Computed properties of CoRuGeSi (P4mm)

CoRuGeSi was derived from CoNiGeSi (Pmm2; itself made from NiSi by substitution) by replacing Ni by Ru.

The geometry is from PBE (VASP, 500 eV cutoff) under symmetry constraints. Single-point runs followed with MS2 (VASP). Values from the machine-learned potential PET-OMat-S follow a separate relaxation.

Computing times, on virtual CPUs of a shared server
Method | k-points | One run
PBE (VASP) | 13×12×8 | 2 min on 1 CPU
MS2 (VASP) | 13×12×8 | 7.4 min on 1 CPU
PET-OMat-S | n/a | under 1 s on 1 CPU
One run is the wall time to compute the 4-atom cell from scratch, at fixed geometry with those k-points, plus any analysis of its bands, orbitals and charges, which differs between methods.

The density of states is a broadened average over interpolated bands, and can be 20% or more from the value at the Fermi level itself. The properties listed below are for a state with no moment on Co. The Fermi velocity is from interpolated bands, which at times puts it 10 to 20% too low.

The crystal is tetragonal, P4mm (No. 99), with a = 3.152 Å, c = 5.285 Å. Its sites are Si 1b (1/2, 1/2, 0.833); Co 1a (0, 0, 0.689); Ru 1b (1/2, 1/2, 0.343); Ge 1a (0, 0, 0.136).

At 0 K, PET-OMat-S finds it unstable, with imaginary vibration in a supercell of 32 atoms (down to 107i cm⁻¹).

Property | PBE | PET-OMat-S | MS2
Formation energy (eV/atom) | −0.190 | −0.191 | n/a
Volume per atom (Å³) | 13.13 | 13.14 | n/a
Bulk modulus (GPa) | n/a | 180 | n/a
Density of states at E_F (states/eV per atom) | 0.72 | n/a | 0.50
Mean Fermi velocity (10⁵ m/s) | 2.3 | n/a | 3.0

It has no band gap in PBE, and the states at the Fermi level are mainly Co d and Ru d.